Relaxed structures: NiSi

In NiSi, one Ni atom in 16 was replaced by Mg or Mo. All runs used one cell of 32 atoms, in which the atoms and the lattice relaxed.

Mg substituting for Ni in NiSi (Pmmn), 1 in 16, relaxed in r2SCAN:
{"group": "Fmm2", "cell": {"a": 11.87, "b": 13.258, "c": 9.441}, "sites": [["Mg", "4a", 0, 0, 0.0639], ["Ni", "4a", 0, 0, 0.5731], ["Ni", "8b", 0.25, 0.25, 0.0768], ["Ni", "8c", 0, 0.2464, 0.0815], ["Ni", "8d", 0.2466, 0, 0.0804], ["Ni", "16e", 0.1244, 0.1245, 0.9196], ["Ni", "16e", 0.125, 0.1261, 0.4236], ["Si", "4a", 0, 0, 0.3317], ["Si", "4a", 0, 0, 0.8077], ["Si", "8b", 0.25, 0.25, 0.3297], ["Si", "8c", 0, 0.2486, 0.8306], ["Si", "8d", 0.2494, 0, 0.3306], ["Si", "16e", 0.1255, 0.126, 0.6699], ["Si", "16e", 0.1338, 0.132, 0.1779]]}

Mg substituting for Ni in NiSi (Pmmn), 1 in 16, relaxed in PBEsol:
{"group": "Fmm2", "cell": {"a": 11.844, "b": 13.24, "c": 9.453}, "sites": [["Mg", "4a", 0, 0, 0.0634], ["Ni", "4a", 0, 0, 0.5728], ["Ni", "8b", 0.25, 0.25, 0.0772], ["Ni", "8c", 0, 0.2466, 0.0813], ["Ni", "8d", 0.2465, 0, 0.0805], ["Ni", "16e", 0.1247, 0.1246, 0.9197], ["Ni", "16e", 0.1251, 0.126, 0.4236], ["Si", "4a", 0, 0, 0.3314], ["Si", "4a", 0, 0, 0.8079], ["Si", "8b", 0.25, 0.25, 0.3304], ["Si", "8c", 0, 0.2486, 0.8313], ["Si", "8d", 0.2494, 0, 0.3313], ["Si", "16e", 0.1254, 0.1259, 0.6694], ["Si", "16e", 0.133, 0.1318, 0.1775]]}

Mg substituting for Ni in NiSi (Pmmn), 1 in 16, relaxed in r2SCAN+rVV10:
{"group": "Fmm2", "cell": {"a": 11.803, "b": 13.248, "c": 9.431}, "sites": [["Mg", "4a", 0, 0, 0.0636], ["Ni", "4a", 0, 0, 0.573], ["Ni", "8b", 0.25, 0.25, 0.0766], ["Ni", "8c", 0, 0.2465, 0.0812], ["Ni", "8d", 0.2466, 0, 0.0801], ["Ni", "16e", 0.1244, 0.1245, 0.9199], ["Ni", "16e", 0.125, 0.126, 0.4238], ["Si", "4a", 0, 0, 0.3315], ["Si", "4a", 0, 0, 0.8078], ["Si", "8b", 0.25, 0.25, 0.3297], ["Si", "8c", 0, 0.2486, 0.8306], ["Si", "8d", 0.2494, 0, 0.3306], ["Si", "16e", 0.1255, 0.126, 0.67], ["Si", "16e", 0.1336, 0.1318, 0.1779]]}

Mo substituting for Ni in NiSi (Pmmn), 1 in 16, relaxed in r2SCAN:
{"group": "Fmm2", "cell": {"a": 12.284, "b": 12.776, "c": 9.448}, "sites": [["Mo", "4a", 0, 0, 0.9303], ["Ni", "4a", 0, 0, 0.4233], ["Ni", "8b", 0.25, 0.25, 0.419], ["Ni", "8c", 0, 0.2436, 0.9205], ["Ni", "8d", 0.2444, 0, 0.9204], ["Ni", "16e", 0.1267, 0.1268, 0.5747], ["Ni", "16e", 0.1299, 0.1296, 0.085], ["Si", "4a", 0, 0, 0.1833], ["Si", "4a", 0, 0, 0.6699], ["Si", "8b", 0.25, 0.25, 0.1722], ["Si", "8c", 0, 0.2492, 0.1697], ["Si", "8d", 0.2494, 0, 0.1692], ["Si", "16e", 0.1264, 0.1267, 0.3299], ["Si", "16e", 0.1273, 0.1267, 0.8232]]}

Mo substituting for Ni in NiSi (Pmmn), 1 in 16, relaxed in PBEsol:
{"group": "Fmm2", "cell": {"a": 12.253, "b": 12.756, "c": 9.461}, "sites": [["Mo", "4a", 0, 0, 0.9302], ["Ni", "4a", 0, 0, 0.4232], ["Ni", "8b", 0.25, 0.25, 0.419], ["Ni", "8c", 0, 0.2435, 0.9207], ["Ni", "8d", 0.2441, 0, 0.9205], ["Ni", "16e", 0.1265, 0.1267, 0.5746], ["Ni", "16e", 0.1298, 0.1295, 0.0849], ["Si", "4a", 0, 0, 0.1826], ["Si", "4a", 0, 0, 0.6697], ["Si", "8b", 0.25, 0.25, 0.1717], ["Si", "8c", 0, 0.2493, 0.1692], ["Si", "8d", 0.2496, 0, 0.1687], ["Si", "16e", 0.1262, 0.1265, 0.3304], ["Si", "16e", 0.1271, 0.1268, 0.8238]]}

Mo substituting for Ni in NiSi (Pmmn), 1 in 16, relaxed in r2SCAN+rVV10:
{"group": "Fmm2", "cell": {"a": 12.267, "b": 12.726, "c": 9.441}, "sites": [["Mo", "4a", 0, 0, 0.9306], ["Ni", "4a", 0, 0, 0.4234], ["Ni", "8b", 0.25, 0.25, 0.4191], ["Ni", "8c", 0, 0.2433, 0.9207], ["Ni", "8d", 0.2442, 0, 0.9205], ["Ni", "16e", 0.1267, 0.1268, 0.5745], ["Ni", "16e", 0.1299, 0.1295, 0.0849], ["Si", "4a", 0, 0, 0.1836], ["Si", "4a", 0, 0, 0.6698], ["Si", "8b", 0.25, 0.25, 0.1723], ["Si", "8c", 0, 0.2492, 0.1697], ["Si", "8d", 0.2494, 0, 0.1692], ["Si", "16e", 0.1263, 0.1267, 0.33], ["Si", "16e", 0.1272, 0.1267, 0.8231]]}
